Crystal record: Au3Bi2 (P-3m1)

The starting structure is that of Au3In2 (P-3m1), with In replaced by Bi.

We optimised the atoms and lattice with plane-wave PBE in VASP, keeping the symmetry. For comparison we relaxed it with the machine-learned potential PET-OMAD-S.

Computing times, on virtual CPUs of a shared server
Method | k-points | One run
PBE (VASP) | 8×8×5 | not given
rSCAN (GPAW) | 8×8×5 | 3.6 min on 4 CPUs
PET-OMAD-S | n/a | 1.1 s on 1 CPU
One run is the wall time to compute the 5-atom cell from scratch, at fixed geometry with those k-points, plus any analysis of its bands, orbitals and charges, which differs between methods.

A machine-learned potential finds that this structure, once disturbed, distorts and gains at least 18 meV per atom. The density of states is a broadened average over interpolated bands, and can be 20% or more from the value at the Fermi level itself.

Trigonal, P-3m1 (No. 164), with a = 4.572 Å, c = 6.949 Å
Au 2d (1/3, 2/3, 0.154), 1a (0, 0, 0)
Bi 2d (2/3, 1/3, 0.324)

At 0 K, local-orbital PBEsol in the program CP2K finds no imaginary vibration at the zone centre, though PET-OMAD-S finds almost no stiffness against one strain.

Property | Method and value
Formation energy (eV/atom) | PBE gives 0.020, PET-OMAD-S gives 0.022
Volume per atom (Å³) | PBE gives 25.16, PET-OMAD-S gives 23.41
Density of states at E_F (states/eV per atom) | PBE gives 0.48
Highest phonon at Γ (cm⁻¹) | PET-OMAD-S gives 124

It has no band gap in PBE, and the states at the Fermi level are mainly Bi p and Au d.